Relaxed structures: BaMgBi2

Films of BaMgBi2 with (100) faces were cut to different thicknesses. Each has the bulk's composition, and bare surfaces. Indices refer to the conventional cell of the ordered crystal (P4/nmm). The in-plane lattice was held at the bulk's, and all atoms relaxed.

The (100) surface of BaMgBi2 (P4/nmm), 4.7 Å film, relaxed in PBEsol:
8
Lattice="4.6581 0 0 0 12.2365 0 0 0 15.3291" pbc="T T F"
Bi 0 1.912 6.649
Bi 2.329 5.999 6.64
Ba 0 8.845 6.634
Mg 2.329 0.251 6.705
Mg 0 11.986 8.624
Ba 2.329 3.392 8.695
Bi 0 6.237 8.689
Bi 2.329 10.324 8.68

The (100) surface of BaMgBi2 (P4/nmm), 7.0 Å film, relaxed in PBEsol:
12
Lattice="4.6581 0 0 0 12.2365 0 0 0 17.6582" pbc="T T F"
Bi 0 1.56 6.267
Bi 2.329 6.272 6.621
Ba 0 8.992 6.554
Mg 2.329 0.104 6.684
Mg 0 0.091 8.829
Ba 2.329 3.271 8.829
Bi 0 6.098 8.829
Bi 2.329 10.26 8.829
Mg 2.329 0.104 10.974
Bi 2.329 6.272 11.037
Ba 0 8.992 11.104
Bi 0 1.56 11.391

The (100) surface of BaMgBi2 (P4/nmm), 9.3 Å film, relaxed in PBEsol:
16
Lattice="4.6581 0 0 0 12.2365 0 0 0 19.9873" pbc="T T F"
Bi 0 1.35 6.267
Bi 2.329 6.312 6.715
Ba 0 9.049 6.689
Mg 2.329 12.167 6.789
Ba 2.329 3.306 8.483
Bi 0 6.196 8.728
Mg 0 12.18 8.862
Bi 2.329 10.217 9.014
Bi 0 2.019 10.973
Mg 2.329 0.056 11.125
Bi 2.329 6.04 11.259
Ba 0 8.93 11.504
Mg 0 0.07 13.199
Ba 2.329 3.188 13.298
Bi 0 5.924 13.273
Bi 2.329 10.886 13.72
